Relaxed structures: TiVGe

Shear strain was applied to TiVGe between [100] and [001]. The strain is the decrease of the right angle between them, in hundredths of a radian. Indices refer to the conventional cell of the ordered crystal (I4/mmm). Only the atoms relaxed in the strained cells.

TiVGe (I4/mmm), relaxed in PBEsol (GPAW):
{"group": "I4/mmm", "cell": {"a": 3.57, "c": 13.857}, "sites": [["Ge", "4e", 0, 0, 0.3645], ["Ti", "4e", 0, 0, 0.1759], ["V", "4c", 0, 0.5, 0]]}

TiVGe (I4/mmm), +2.25% shear strain between [100] and [001], relaxed in r2SCAN (VASP):
{"group": "C2/m", "cell": {"a": 14.315, "b": 3.594, "c": 3.594, "beta": 103.25}, "sites": [["Ge", "4i", 0.1352, 0.5, 0.6303], ["Ti", "4i", 0.1758, 0, 0.1695], ["V", "2b", 0, 0.5, 0], ["V", "2c", 0, 0, 0.5]]}

TiVGe (I4/mmm), +2.25% shear strain between [100] and [001], relaxed in PBEsol (GPAW):
{"group": "C2/m", "cell": {"a": 14.237, "b": 3.57, "c": 3.57, "beta": 103.23}, "sites": [["Ge", "4i", 0.1355, 0.5, 0.6302], ["Ti", "4i", 0.1759, 0, 0.1689], ["V", "2b", 0, 0.5, 0], ["V", "2c", 0, 0, 0.5]]}

TiVGe (I4/mmm), +4.5% shear strain between [100] and [001], relaxed in r2SCAN (VASP):
{"group": "C2/m", "cell": {"a": 14.239, "b": 3.594, "c": 3.595, "beta": 102.03}, "sites": [["Ge", "4i", 0.1353, 0.5, 0.6258], ["Ti", "4i", 0.1757, 0, 0.1631], ["V", "2b", 0, 0.5, 0], ["V", "2c", 0, 0, 0.5]]}

TiVGe (I4/mmm), +4.5% shear strain between [100] and [001], relaxed in PBEsol (GPAW):
{"group": "C2/m", "cell": {"a": 14.161, "b": 3.57, "c": 3.571, "beta": 102.01}, "sites": [["Ge", "4i", 0.1357, 0.5, 0.6251], ["Ti", "4i", 0.1758, 0, 0.1617], ["V", "2b", 0, 0.5, 0], ["V", "2c", 0, 0, 0.5]]}

TiVGe (I4/mmm), +6.75% shear strain between [100] and [001], relaxed in r2SCAN (VASP):
{"group": "C2/m", "cell": {"a": 14.164, "b": 3.594, "c": 3.596, "beta": 100.81}, "sites": [["Ge", "4i", 0.1356, 0.5, 0.6214], ["Ti", "4i", 0.1755, 0, 0.1566], ["V", "2b", 0, 0.5, 0], ["V", "2c", 0, 0, 0.5]]}

TiVGe (I4/mmm), +6.75% shear strain between [100] and [001], relaxed in PBEsol (GPAW):
{"group": "C2/m", "cell": {"a": 14.087, "b": 3.57, "c": 3.572, "beta": 100.79}, "sites": [["Ge", "4i", 0.1359, 0.5, 0.62], ["Ti", "4i", 0.1756, 0, 0.1544], ["V", "2b", 0, 0.5, 0], ["V", "2c", 0, 0, 0.5]]}
